Relaxed structures: Al4C2Ge

Hydrostatic pressure was applied to Al4C2Ge. The atoms and the lattice relaxed at each pressure.

Al4C2Ge (R3m), at 2 GPa, relaxed in PBE (VASP):
{"group": "R3m", "cell": {"a": 3.211, "c": 33.634}, "sites": [["Al", "3a", 0, 0, 0.1112], ["Al", "3a", 0, 0, 0.3166], ["Al", "3a", 0, 0, 0.7103], ["Al", "3a", 0, 0, 0.8389], ["C", "3a", 0, 0, 0.0142], ["C", "3a", 0, 0, 0.7682], ["Ge", "3a", 0, 0, 0.2406]]}

Al4C2Ge (R3m), at 4 GPa, relaxed in PBE (VASP):
{"group": "R3m", "cell": {"a": 3.193, "c": 33.374}, "sites": [["Al", "3a", 0, 0, 0.1609], ["Al", "3a", 0, 0, 0.2897], ["Al", "3a", 0, 0, 0.6837], ["Al", "3a", 0, 0, 0.8885], ["C", "3a", 0, 0, 0.2316], ["C", "3a", 0, 0, 0.986], ["Ge", "3a", 0, 0, 0.7597]]}

Al4C2Ge (R3m), at 8 GPa, relaxed in PBE (VASP):
{"group": "R3m", "cell": {"a": 3.162, "c": 32.932}, "sites": [["Al", "3a", 0, 0, 0.1122], ["Al", "3a", 0, 0, 0.3159], ["Al", "3a", 0, 0, 0.7102], ["Al", "3a", 0, 0, 0.8394], ["C", "3a", 0, 0, 0.0137], ["C", "3a", 0, 0, 0.7687], ["Ge", "3a", 0, 0, 0.2399]]}
